Relaxed structures: GeSc2Se2Te2

Biaxial strain was applied to GeSc2Se2Te2 in the (010) plane. Positive strain is tensile. Indices refer to the conventional cell of the ordered crystal (Pmm2). The atoms and the rest of the lattice relaxed, so that the only stress is the imposed one.

GeSc2Se2Te2 (Pmm2), -0.75% biaxial strain in the (010) plane, relaxed in PBE (GPAW):
{"group": "Pmm2", "cell": {"a": 5.621, "b": 5.749, "c": 11.442}, "sites": [["Ge", "1a", 0, 0, 0.969], ["Ge", "1d", 0.5, 0.5, 0.5019], ["Sc", "1a", 0, 0, 0.5037], ["Sc", "1b", 0, 0.5, 0.2516], ["Sc", "1c", 0.5, 0, 0.7458], ["Sc", "1d", 0.5, 0.5, 0.0026], ["Se", "1a", 0, 0, 0.7415], ["Se", "1b", 0, 0.5, 0.0106], ["Se", "1b", 0, 0.5, 0.4914], ["Se", "1c", 0.5, 0, 0.5124], ["Te", "1a", 0, 0, 0.2579], ["Te", "1c", 0.5, 0, 0.0059], ["Te", "1d", 0.5, 0.5, 0.2509], ["Te", "1d", 0.5, 0.5, 0.7548]]}

GeSc2Se2Te2 (Pmm2), +0.75% biaxial strain in the (010) plane, relaxed in PBE (GPAW):
{"group": "Pmm2", "cell": {"a": 5.706, "b": 5.726, "c": 11.615}, "sites": [["Ge", "1a", 0, 0, 0.964], ["Ge", "1d", 0.5, 0.5, 0.5002], ["Sc", "1a", 0, 0, 0.5045], ["Sc", "1b", 0, 0.5, 0.2525], ["Sc", "1c", 0.5, 0, 0.745], ["Sc", "1d", 0.5, 0.5, 0.0038], ["Se", "1a", 0, 0, 0.7407], ["Se", "1b", 0, 0.5, 0.0137], ["Se", "1b", 0, 0.5, 0.4901], ["Se", "1c", 0.5, 0, 0.5149], ["Te", "1a", 0, 0, 0.2619], ["Te", "1c", 0.5, 0, 0.0019], ["Te", "1d", 0.5, 0.5, 0.2507], ["Te", "1d", 0.5, 0.5, 0.756]]}

GeSc2Se2Te2 (Pmm2), +1.5% biaxial strain in the (010) plane, relaxed in PBE (GPAW):
{"group": "Pmm2", "cell": {"a": 5.715, "b": 5.748, "c": 11.702}, "sites": [["Ge", "1a", 0, 0, 0.0386], ["Ge", "1d", 0.5, 0.5, 0.5013], ["Sc", "1a", 0, 0, 0.4949], ["Sc", "1b", 0, 0.5, 0.2554], ["Sc", "1c", 0.5, 0, 0.747], ["Sc", "1d", 0.5, 0.5, 0.9957], ["Se", "1a", 0, 0, 0.2596], ["Se", "1b", 0, 0.5, 0.484], ["Se", "1c", 0.5, 0, 0.5105], ["Se", "1c", 0.5, 0, 0.9847], ["Te", "1a", 0, 0, 0.7357], ["Te", "1b", 0, 0.5, 0.0001], ["Te", "1d", 0.5, 0.5, 0.2433], ["Te", "1d", 0.5, 0.5, 0.7494]]}

GeSc2Se2Te2 (Pmm2), +1.5% biaxial strain in the (010) plane, other dimensions held, relaxed in PBE (GPAW):
{"group": "Pmm2", "cell": {"a": 5.738, "b": 5.748, "c": 11.702}, "sites": [["Ge", "1a", 0, 0, 0.0385], ["Ge", "1d", 0.5, 0.5, 0.5006], ["Sc", "1a", 0, 0, 0.4952], ["Sc", "1b", 0, 0.5, 0.2554], ["Sc", "1c", 0.5, 0, 0.7471], ["Sc", "1d", 0.5, 0.5, 0.9957], ["Se", "1a", 0, 0, 0.2596], ["Se", "1b", 0, 0.5, 0.4839], ["Se", "1c", 0.5, 0, 0.5107], ["Se", "1c", 0.5, 0, 0.9847], ["Te", "1a", 0, 0, 0.7357], ["Te", "1b", 0, 0.5, 0.0002], ["Te", "1d", 0.5, 0.5, 0.2433], ["Te", "1d", 0.5, 0.5, 0.7494]]}
